Relaxed structures: ZrNb2WC4

In ZrNb2WC4, every Zr atom was replaced by Ti, Hf or Ta. Each began in the structure of ZrNb2WC4, and the atoms and the lattice relaxed within its symmetry.

ZrNb2WC4 (R3m), relaxed in PBEsol (our DFT code):
{"group": "R3m", "cell": {"a": 3.16, "c": 30.957}, "sites": [["C", "3a", 0, 0, 0.1266], ["C", "3a", 0, 0, 0.3771], ["C", "3a", 0, 0, 0.6203], ["C", "3a", 0, 0, 0.876], ["Nb", "3a", 0, 0, 0.5006], ["Nb", "3a", 0, 0, 0.7519], ["W", "3a", 0, 0, 0.2485], ["Zr", "3a", 0, 0, 0.999]]}

ZrNb2WC4 (R3m), relaxed in LDA (VASP):
{"group": "R3m", "cell": {"a": 3.156, "c": 30.911}, "sites": [["C", "3a", 0, 0, 0.1236], ["C", "3a", 0, 0, 0.3795], ["C", "3a", 0, 0, 0.6233], ["C", "3a", 0, 0, 0.8735], ["Nb", "3a", 0, 0, 0.2483], ["Nb", "3a", 0, 0, 0.4994], ["W", "3a", 0, 0, 0.7513], ["Zr", "3a", 0, 0, 0.0012]]}

ZrNb2WC4 (R3m), relaxed in r2SCAN+rVV10 (our DFT code):
{"group": "R3m", "cell": {"a": 3.177, "c": 31.115}, "sites": [["C", "3a", 0, 0, 0.1266], ["C", "3a", 0, 0, 0.3771], ["C", "3a", 0, 0, 0.6203], ["C", "3a", 0, 0, 0.876], ["Nb", "3a", 0, 0, 0.5007], ["Nb", "3a", 0, 0, 0.7519], ["W", "3a", 0, 0, 0.2485], ["Zr", "3a", 0, 0, 0.999]]}

ZrNb2WC4 (R3m), relaxed in OFR2 (VASP):
{"group": "R3m", "cell": {"a": 3.176, "c": 31.097}, "sites": [["C", "3a", 0, 0, 0.1266], ["C", "3a", 0, 0, 0.3771], ["C", "3a", 0, 0, 0.6205], ["C", "3a", 0, 0, 0.8759], ["Nb", "3a", 0, 0, 0.5005], ["Nb", "3a", 0, 0, 0.7519], ["W", "3a", 0, 0, 0.2486], ["Zr", "3a", 0, 0, 0.9991]]}

ZrNb2WC4 (R3m), relaxed in HSE06 (our DFT code):
{"group": "R3m", "cell": {"a": 3.162, "c": 31.018}, "sites": [["C", "3a", 0, 0, 0.1266], ["C", "3a", 0, 0, 0.3771], ["C", "3a", 0, 0, 0.6204], ["C", "3a", 0, 0, 0.8759], ["Nb", "3a", 0, 0, 0.5005], ["Nb", "3a", 0, 0, 0.752], ["W", "3a", 0, 0, 0.2486], ["Zr", "3a", 0, 0, 0.999]]}

ZrNb2WC4 (R3m), relaxed in HSE12s (our DFT code):
{"group": "R3m", "cell": {"a": 3.157, "c": 30.967}, "sites": [["C", "3a", 0, 0, 0.1267], ["C", "3a", 0, 0, 0.3772], ["C", "3a", 0, 0, 0.6203], ["C", "3a", 0, 0, 0.8758], ["Nb", "3a", 0, 0, 0.5006], ["Nb", "3a", 0, 0, 0.7519], ["W", "3a", 0, 0, 0.2484], ["Zr", "3a", 0, 0, 0.999]]}

TiNb2WC4 (R3m), relaxed in PBEsol (our DFT code):
{"group": "R3m", "cell": {"a": 3.099, "c": 30.38}, "sites": [["C", "3a", 0, 0, 0.1226], ["C", "3a", 0, 0, 0.3748], ["C", "3a", 0, 0, 0.6273], ["C", "3a", 0, 0, 0.8751], ["Nb", "3a", 0, 0, 0.2509], ["Nb", "3a", 0, 0, 0.4996], ["Ti", "3a", 0, 0, 0.0011], ["W", "3a", 0, 0, 0.7487]]}

TiNb2WC4 (R3m), relaxed in HSE06 (our DFT code):
{"group": "R3m", "cell": {"a": 3.098, "c": 30.449}, "sites": [["C", "3a", 0, 0, 0.125], ["C", "3a", 0, 0, 0.3727], ["C", "3a", 0, 0, 0.6252], ["C", "3a", 0, 0, 0.8773], ["Nb", "3a", 0, 0, 0.5], ["Nb", "3a", 0, 0, 0.7494], ["Ti", "3a", 0, 0, 0.9989], ["W", "3a", 0, 0, 0.2514]]}

TiNb2WC4 (R3m), relaxed in HSE12s (our DFT code):
{"group": "R3m", "cell": {"a": 3.093, "c": 30.382}, "sites": [["C", "3a", 0, 0, 0.1251], ["C", "3a", 0, 0, 0.3727], ["C", "3a", 0, 0, 0.6252], ["C", "3a", 0, 0, 0.8773], ["Nb", "3a", 0, 0, 0.5002], ["Nb", "3a", 0, 0, 0.7494], ["Ti", "3a", 0, 0, 0.999], ["W", "3a", 0, 0, 0.2512]]}

HfNb2WC4 (R3m), relaxed in PBEsol (our DFT code):
{"group": "R3m", "cell": {"a": 3.151, "c": 30.862}, "sites": [["C", "3a", 0, 0, 0.1263], ["C", "3a", 0, 0, 0.3762], ["C", "3a", 0, 0, 0.6214], ["C", "3a", 0, 0, 0.8762], ["Hf", "3a", 0, 0, 0.9991], ["Nb", "3a", 0, 0, 0.5005], ["Nb", "3a", 0, 0, 0.7515], ["W", "3a", 0, 0, 0.2488]]}

HfNb2WC4 (R3m), relaxed in HSE06 (our DFT code):
{"group": "R3m", "cell": {"a": 3.155, "c": 30.946}, "sites": [["C", "3a", 0, 0, 0.1265], ["C", "3a", 0, 0, 0.3764], ["C", "3a", 0, 0, 0.6212], ["C", "3a", 0, 0, 0.876], ["Hf", "3a", 0, 0, 0.9991], ["Nb", "3a", 0, 0, 0.5004], ["Nb", "3a", 0, 0, 0.7517], ["W", "3a", 0, 0, 0.2487]]}

HfNb2WC4 (R3m), relaxed in HSE12s (our DFT code):
{"group": "R3m", "cell": {"a": 3.15, "c": 30.896}, "sites": [["C", "3a", 0, 0, 0.124], ["C", "3a", 0, 0, 0.3788], ["C", "3a", 0, 0, 0.6236], ["C", "3a", 0, 0, 0.8735], ["Hf", "3a", 0, 0, 0.0009], ["Nb", "3a", 0, 0, 0.2483], ["Nb", "3a", 0, 0, 0.4994], ["W", "3a", 0, 0, 0.7514]]}

TaNb2WC4 (R3m), relaxed in r2SCAN (our DFT code):
{"group": "R3m", "cell": {"a": 3.145, "c": 30.769}, "sites": [["C", "3a", 0, 0, 0.1229], ["C", "3a", 0, 0, 0.3762], ["C", "3a", 0, 0, 0.6266], ["C", "3a", 0, 0, 0.8743], ["Nb", "3a", 0, 0, 0.2497], ["Nb", "3a", 0, 0, 0.4998], ["Ta", "3a", 0, 0, 0.0011], ["W", "3a", 0, 0, 0.7495]]}

TaNb2WC4 (R3m), relaxed in PBEsol (our DFT code):
{"group": "R3m", "cell": {"a": 3.126, "c": 30.588}, "sites": [["C", "3a", 0, 0, 0.1257], ["C", "3a", 0, 0, 0.3738], ["C", "3a", 0, 0, 0.6237], ["C", "3a", 0, 0, 0.8769], ["Nb", "3a", 0, 0, 0.5004], ["Nb", "3a", 0, 0, 0.7502], ["Ta", "3a", 0, 0, 0.9992], ["W", "3a", 0, 0, 0.2502]]}

TaNb2WC4 (R3m), relaxed in LDA (VASP):
{"group": "R3m", "cell": {"a": 3.124, "c": 30.549}, "sites": [["C", "3a", 0, 0, 0.1257], ["C", "3a", 0, 0, 0.3733], ["C", "3a", 0, 0, 0.6238], ["C", "3a", 0, 0, 0.8773], ["Nb", "3a", 0, 0, 0.5004], ["Nb", "3a", 0, 0, 0.7501], ["Ta", "3a", 0, 0, 0.9989], ["W", "3a", 0, 0, 0.2505]]}

TaNb2WC4 (R3m), relaxed in r2SCAN+rVV10 (our DFT code):
{"group": "R3m", "cell": {"a": 3.14, "c": 30.721}, "sites": [["C", "3a", 0, 0, 0.1229], ["C", "3a", 0, 0, 0.3762], ["C", "3a", 0, 0, 0.6266], ["C", "3a", 0, 0, 0.8743], ["Nb", "3a", 0, 0, 0.2496], ["Nb", "3a", 0, 0, 0.4999], ["Ta", "3a", 0, 0, 0.0012], ["W", "3a", 0, 0, 0.7494]]}

TaNb2WC4 (R3m), relaxed in OFR2 (VASP):
{"group": "R3m", "cell": {"a": 3.142, "c": 30.731}, "sites": [["C", "3a", 0, 0, 0.1232], ["C", "3a", 0, 0, 0.3762], ["C", "3a", 0, 0, 0.6263], ["C", "3a", 0, 0, 0.8743], ["Nb", "3a", 0, 0, 0.2496], ["Nb", "3a", 0, 0, 0.4999], ["Ta", "3a", 0, 0, 0.001], ["W", "3a", 0, 0, 0.7496]]}

TaNb2WC4 (R3m), relaxed in HSE06 (our DFT code):
{"group": "R3m", "cell": {"a": 3.133, "c": 30.537}, "sites": [["C", "3a", 0, 0, 0.1258], ["C", "3a", 0, 0, 0.3737], ["C", "3a", 0, 0, 0.6238], ["C", "3a", 0, 0, 0.8768], ["Nb", "3a", 0, 0, 0.5003], ["Nb", "3a", 0, 0, 0.7505], ["Ta", "3a", 0, 0, 0.9988], ["W", "3a", 0, 0, 0.2503]]}

TaNb2WC4 (R3m), relaxed in HSE12s (our DFT code):
{"group": "R3m", "cell": {"a": 3.126, "c": 30.508}, "sites": [["C", "3a", 0, 0, 0.1258], ["C", "3a", 0, 0, 0.3738], ["C", "3a", 0, 0, 0.6237], ["C", "3a", 0, 0, 0.8767], ["Nb", "3a", 0, 0, 0.5005], ["Nb", "3a", 0, 0, 0.7503], ["Ta", "3a", 0, 0, 0.999], ["W", "3a", 0, 0, 0.2501]]}

TaNb2WC4 (R3m), held on the lattice of ZrNb2WC4, relaxed in r2SCAN (our DFT code):
{"group": "R3m", "cell": {"a": 3.182, "c": 31.168}, "sites": [["C", "3a", 0, 0, 0.1227], ["C", "3a", 0, 0, 0.3761], ["C", "3a", 0, 0, 0.6268], ["C", "3a", 0, 0, 0.8743], ["Nb", "3a", 0, 0, 0.2492], ["Nb", "3a", 0, 0, 0.5004], ["Ta", "3a", 0, 0, 0.0016], ["W", "3a", 0, 0, 0.7489]]}

TaNb2WC4 (R3m), held on the lattice of ZrNb2WC4, relaxed in PBEsol (our DFT code):
{"group": "R3m", "cell": {"a": 3.16, "c": 30.957}, "sites": [["C", "3a", 0, 0, 0.1229], ["C", "3a", 0, 0, 0.3763], ["C", "3a", 0, 0, 0.6263], ["C", "3a", 0, 0, 0.8743], ["Nb", "3a", 0, 0, 0.2498], ["Nb", "3a", 0, 0, 0.4996], ["Ta", "3a", 0, 0, 0.0009], ["W", "3a", 0, 0, 0.7498]]}

TaNb2WC4 (R3m), held on the lattice of ZrNb2WC4, relaxed in HSE06 (our DFT code):
{"group": "R3m", "cell": {"a": 3.162, "c": 31.018}, "sites": [["C", "3a", 0, 0, 0.1258], ["C", "3a", 0, 0, 0.3735], ["C", "3a", 0, 0, 0.6238], ["C", "3a", 0, 0, 0.8769], ["Nb", "3a", 0, 0, 0.4997], ["Nb", "3a", 0, 0, 0.751], ["Ta", "3a", 0, 0, 0.9982], ["W", "3a", 0, 0, 0.251]]}

TaNb2WC4 (R3m), held on the lattice of ZrNb2WC4, relaxed in HSE12s (our DFT code):
{"group": "R3m", "cell": {"a": 3.157, "c": 30.965}, "sites": [["C", "3a", 0, 0, 0.1258], ["C", "3a", 0, 0, 0.3737], ["C", "3a", 0, 0, 0.6237], ["C", "3a", 0, 0, 0.8769], ["Nb", "3a", 0, 0, 0.5005], ["Nb", "3a", 0, 0, 0.7504], ["Ta", "3a", 0, 0, 0.9989], ["W", "3a", 0, 0, 0.2501]]}
